Relaxed structures: NbN

In NbN, every Nb atom was replaced by Ti, V or Ta. Each began in the structure of NbN, and the atoms and the lattice relaxed within its symmetry.

NbN (Fm-3m), unstable to distortion according to a learned potential, relaxed in PBE (VASP):
{"group": "Fm-3m", "cell": {"a": 4.418}, "sites": [["N", "4a", 0, 0, 0], ["Nb", "4b", 0, 0, 0.5]]}

VN (Fm-3m), unstable to distortion according to a learned potential, relaxed in PBE (VASP):
{"group": "Fm-3m", "cell": {"a": 4.12}, "sites": [["N", "4a", 0, 0, 0], ["V", "4b", 0, 0, 0.5]]}

VN (Fm-3m), held on the lattice of NbN, spin-polarized, relaxed in PBE (VASP):
{"group": "Fm-3m", "cell": {"a": 4.418}, "sites": [["N", "4a", 0, 0, 0], ["V", "4b", 0, 0, 0.5]]}
